Orthorhombic La2Pd2Ga4SiGe from first principles

La2Pd2Ga4SiGe was derived from LaPdGa2Si (Imm2) by making a 1 + 1 superlattice of Si and Ge (100) planes ({100} on the underlying tetragonal axes).

VASP relaxed the cell in r2SCAN, with PBE PAW potentials (Si, Ga_d, Ge_d, Pd, La), a 500 eV cutoff, Gaussian smearing of 0.1 eV. A copy was also relaxed with PBEsol (VASP) and the machine-learned potential SevenNet-0.

Computing times, on virtual CPUs of a shared Intel Xeon server
Method | k-points | One run
r2SCAN (VASP) | 8×8×3 | not given
r2SCAN (GPAW) | 8×8×3 | 6.9 min on 8 CPUs
PBEsol (VASP) | 8×8×3 | not given
v2-sregTM (VASP) | 8×8×3 | not given
SCAN (VASP) | 8×8×3 | not given
SevenNet-0 | n/a | under 1 s on 1 CPU
One run is the wall time to compute the 10-atom cell from scratch, at fixed geometry with those k-points, plus any analysis of its bands, orbitals and charges, which differs between methods.

The density of states is a broadened average over interpolated bands, and can be 20% or more from the value at the Fermi level itself.

{"space_group": "Pmm2 (No. 25)", "abc_angstrom": [4.208, 4.283, 10.692], "angles": [90, 90, 90], "sites": [["Ge", "1a", 0, 0, 0.3869], ["Si", "1d", 0.5, 0.5, 0.8832], ["Ga", "1a", 0, 0, 0.6229], ["Ga", "1d", 0.5, 0.5, 0.116], ["Ga", "1b", 0, 0.5, 0.7509], ["Ga", "1c", 0.5, 0, 0.2455], ["Pd", "1b", 0, 0.5, 0.2537], ["Pd", "1c", 0.5, 0, 0.762], ["La", "1a", 0, 0, 0], ["La", "1d", 0.5, 0.5, 0.5021]]}

At 0 K, SevenNet-0 finds it unstable, with imaginary vibration at the zone centre (down to 60i cm⁻¹).

Property | Method and value
Formation energy (eV/atom) | r2SCAN gives −0.780, PBEsol gives −0.765, SevenNet-0 gives −0.717
Volume per atom (Å³) | r2SCAN gives 19.27, PBEsol gives 18.77, SevenNet-0 gives 19.83
Density of states within 0.4 eV of E_F (states/eV per atom) | r2SCAN gives 0.26, PBEsol gives 0.27

It has no band gap in r2SCAN.